Computed properties of Ti2SnSSe5 (P3m1)

This crystal was built from Hf2SnSSe5 (P3m1; itself made from HfSe2 by substitution) by replacing Hf by Ti.

r2SCAN+D3(BJ): meta-GGA DFT (our DFT code), gave the structure
HSE06+D3(BJ): hybrid DFT (our DFT code), relaxed for itself
rVV10: plane-wave DFT (our DFT code), relaxed for itself
GAM: plane-wave DFT (VASP), at the r2SCAN+D3(BJ) geometry

Computing times, on virtual CPUs of a shared AMD EPYC server
Method | k-points | One run
r2SCAN+D3(BJ) (our DFT code) | 10×10×2 | 69 s on 1 CPU
rVV10 (our DFT code) | 10×10×2 | 47 s on 1 CPU
GAM (VASP) | 10×10×2 | not given
MS2 (GPAW) | 10×10×2 | not given
HSE06+D3(BJ) (our DFT code) | 10×10×2 | 86 s on 6 CPUs
One run is the wall time to compute the 9-atom cell from scratch, at fixed geometry with those k-points, plus any analysis of its bands, orbitals and charges, which differs between methods.

The formation energy's elemental references include the S8 molecule. HSE06+D3(BJ) (our DFT code): In tests on layered crystals, this functional made a layer's own lattice about 1% too small, and put the layers about 3% too close. GAM is a nonseparable gradient functional of the Minnesota family, made for molecules, including those with transition metals. GAM typically makes a semiconductor's gap 0.7 eV too narrow. The density of states is a broadened average over interpolated bands, and can be 20% or more from the value at the Fermi level itself.

Trigonal, P3m1 (No. 156), with a = 3.627 Å, c = 18.156 Å
S 1a (0, 0, 0.5941)
Se 1a (0, 0, 0.2466), 1c (2/3, 1/3, 0.0766), 1c (2/3, 1/3, 0.4269), 1a (0, 0, 0.9130), 1c (2/3, 1/3, 0.7478)
Sn 1b (1/3, 2/3, 0.3368)
Ti 1b (1/3, 2/3, 0.9947), 1b (1/3, 2/3, 0.6635)

At 0 K, r2SCAN+D3(BJ) finds no imaginary vibration at the zone centre.

Band gap (eV): r2SCAN+D3(BJ) gives 0.02, HSE06+D3(BJ) gives 0.21, rVV10 gives 0.00, GAM gives 0.00
Formation energy (eV/atom): r2SCAN+D3(BJ) gives −1.026, HSE06+D3(BJ) gives −1.013, rVV10 gives −0.839
Volume per atom (Å³): r2SCAN+D3(BJ) gives 22.98, HSE06+D3(BJ) gives 21.48, rVV10 gives 23.66
Bulk modulus (GPa): rVV10 gives 36
Density of states at E_F (states/eV per atom): rVV10 gives 0.28, GAM gives 0.26
Shear modulus (GPa): rVV10 gives 19
Highest phonon at Γ (cm⁻¹): r2SCAN+D3(BJ) gives 329, rVV10 gives 296